Relaxed structures: Ag2Se

In Ag2Se, every Ag atom was replaced by Li, Na or In. Each began in the structure of Ag2Se, and the atoms and the lattice relaxed within its symmetry.

Ag2Se (I4/mmm), unstable to distortion according to a learned potential, relaxed in r2SCAN (VASP):
{"group": "I4/mmm", "cell": {"a": 4.51, "c": 6.416}, "sites": [["Ag", "4d", 0, 0.5, 0.25], ["Se", "2a", 0, 0, 0]]}

Ag2Se (I4/mmm), unstable to distortion according to a learned potential, relaxed in PBE+D3(BJ) (CP2K):
{"group": "I4/mmm", "cell": {"a": 4.475, "c": 6.333}, "sites": [["Ag", "4d", 0, 0.5, 0.25], ["Se", "2a", 0, 0, 0]]}

Na2Se (Fm-3m), relaxed in PBE+D3(BJ) (CP2K):
{"group": "Fm-3m", "cell": {"a": 6.75}, "sites": [["Na", "8c", 0.25, 0.25, 0.25], ["Se", "4a", 0, 0, 0]]}

In2Se (I4/mmm), unstable to distortion according to a learned potential, relaxed in PBEsol (VASP) (doubtful):
{"group": "I4/mmm", "cell": {"a": 5.302, "c": 6.503}, "sites": [["In", "4d", 0, 0.5, 0.25], ["Se", "2a", 0, 0, 0]]}

In2Se (I4/mmm), unstable to distortion according to a learned potential, relaxed in r2SCAN (VASP) (doubtful: it relaxed to a cell whose proportions differ from the given one's by over 8%):
{"group": "I4/mmm", "cell": {"a": 5.623, "c": 6.004}, "sites": [["In", "4d", 0, 0.5, 0.25], ["Se", "2a", 0, 0, 0]]}

In2Se (I4/mmm), unstable to distortion according to a learned potential, relaxed in PBE+D3(BJ) (CP2K):
{"group": "I4/mmm", "cell": {"a": 5.309, "c": 6.733}, "sites": [["In", "4d", 0, 0.5, 0.25], ["Se", "2a", 0, 0, 0]]}

In2Se (I4/mmm), held on the lattice of Ag2Se, relaxed in PBEsol (VASP):
{"group": "I4/mmm", "cell": {"a": 4.466, "c": 6.239}, "sites": [["In", "4d", 0, 0.5, 0.25], ["Se", "2a", 0, 0, 0]]}
